Relaxed structures: GdCo5

In GdCo5, one Gd atom in 6 was replaced by Y, La or Lu. All runs used one cell of 36 atoms, in which the atoms and the lattice relaxed.

GdCo5 (P6/mmm), spin-polarized, not the ground state, relaxed in PBEsol:
{"group": "P6/mmm", "cell": {"a": 4.842, "c": 3.91}, "sites": [["Co", "2c", "1/3", "2/3", 0], ["Co", "3g", 0, 0.5, 0.5], ["Gd", "1a", 0, 0, 0]]}

Y substituting for Gd in GdCo5 (P6/mmm), 1 in 6, spin-polarized, not the ground state, relaxed in PBEsol:
{"group": "P6/mmm", "cell": {"a": 8.385, "c": 7.815}, "sites": [["Co", "6i", 0, 0.5, 0.2498], ["Co", "6j", 0, 0.333, 0], ["Co", "6k", 0, 0.3334, 0.5], ["Co", "12o", 0.1662, 0.3323, 0.2497], ["Gd", "1b", 0, 0, 0.5], ["Gd", "2c", "1/3", "2/3", 0], ["Gd", "2d", "1/3", "2/3", 0.5], ["Y", "1a", 0, 0, 0]]}

La substituting for Gd in GdCo5 (P6/mmm), 1 in 6, spin-polarized, not the ground state, relaxed in PBEsol:
{"group": "P6/mmm", "cell": {"a": 8.437, "c": 7.794}, "sites": [["Co", "6i", 0, 0.5, 0.2578], ["Co", "6j", 0, 0.3455, 0], ["Co", "6k", 0, 0.3213, 0.5], ["Co", "12o", 0.169, 0.338, 0.2479], ["Gd", "1b", 0, 0, 0.5], ["Gd", "2c", "1/3", "2/3", 0], ["Gd", "2d", "1/3", "2/3", 0.5], ["La", "1a", 0, 0, 0]]}

Lu substituting for Gd in GdCo5 (P6/mmm), 1 in 6, spin-polarized, not the ground state, relaxed in PBEsol:
{"group": "P6/mmm", "cell": {"a": 8.373, "c": 7.807}, "sites": [["Co", "6i", 0, 0.5, 0.2448], ["Co", "6j", 0, 0.3233, 0], ["Co", "6k", 0, 0.3386, 0.5], ["Co", "12o", 0.1657, 0.3314, 0.2515], ["Gd", "1b", 0, 0, 0.5], ["Gd", "2c", "1/3", "2/3", 0], ["Gd", "2d", "1/3", "2/3", 0.5], ["Lu", "1a", 0, 0, 0]]}
